Relaxed structures: CsMg4SbBi2

One point defect at a time was put into CsMg4SbBi2: Cs interstitial; Bi interstitial. The perfect cell has 32 atoms. Its lattice was held, and the atoms relaxed.

CsMg4SbBi2 (P4/mmm), relaxed in r2SCAN (VASP):
{"group": "P4/mmm", "cell": {"a": 4.781, "c": 11.606}, "sites": [["Bi", "2h", 0.5, 0.5, 0.2048], ["Cs", "1a", 0, 0, 0], ["Mg", "4i", 0, 0.5, 0.3435], ["Sb", "1b", 0, 0, 0.5]]}

A neutral Cs interstitial in CsMg4SbBi2 (P4/mmm), 32-atom cell, relaxed in r2SCAN (VASP):
{"group": "I4/mmm", "cell": {"a": 9.563, "c": 23.211}, "sites": [["Bi", "4e", 0, 0, 0.1504], ["Bi", "4e", 0, 0, 0.3474], ["Bi", "8g", 0, 0.5, 0.1535], ["Cs", "2b", 0, 0, 0.5], ["Cs", "8f", 0.25, 0.25, 0.25], ["Mg", "16n", 0, 0.2467, 0.0792], ["Mg", "16n", 0, 0.2629, 0.4153], ["Sb", "8h", 0.2449, 0.2449, 0]]}

A neutral Cs interstitial in CsMg4SbBi2 (P4/mmm), 32-atom cell, relaxed in PBEsol (VASP):
{"group": "I4/mmm", "cell": {"a": 9.52, "c": 22.727}, "sites": [["Bi", "4e", 0, 0, 0.1551], ["Bi", "4e", 0, 0, 0.3442], ["Bi", "8g", 0, 0.5, 0.1578], ["Cs", "2b", 0, 0, 0.5], ["Cs", "8f", 0.25, 0.25, 0.25], ["Mg", "16n", 0, 0.2464, 0.0811], ["Mg", "16n", 0, 0.2632, 0.414], ["Sb", "8h", 0.2455, 0.2455, 0]]}

A neutral Bi interstitial in CsMg4SbBi2 (P4/mmm), 32-atom cell, spin-polarized, relaxed in r2SCAN (VASP):
{"group": "I4/mmm", "cell": {"a": 9.563, "c": 23.211}, "sites": [["Bi", "2b", 0, 0, 0.5], ["Bi", "4e", 0, 0, 0.1575], ["Bi", "4e", 0, 0, 0.3565], ["Bi", "8g", 0, 0.5, 0.1483], ["Cs", "8f", 0.25, 0.25, 0.25], ["Mg", "16n", 0, 0.2419, 0.0819], ["Mg", "16n", 0, 0.2622, 0.4256], ["Sb", "8h", 0.2324, 0.2324, 0]]}

A neutral Bi interstitial in CsMg4SbBi2 (P4/mmm), 32-atom cell, spin-polarized, relaxed in PBEsol (VASP):
{"group": "I4/mmm", "cell": {"a": 9.52, "c": 22.727}, "sites": [["Bi", "2b", 0, 0, 0.5], ["Bi", "4e", 0, 0, 0.1614], ["Bi", "4e", 0, 0, 0.3535], ["Bi", "8g", 0, 0.5, 0.1531], ["Cs", "8f", 0.25, 0.25, 0.25], ["Mg", "16n", 0, 0.2422, 0.0831], ["Mg", "16n", 0, 0.2641, 0.424], ["Sb", "8h", 0.2347, 0.2347, 0]]}
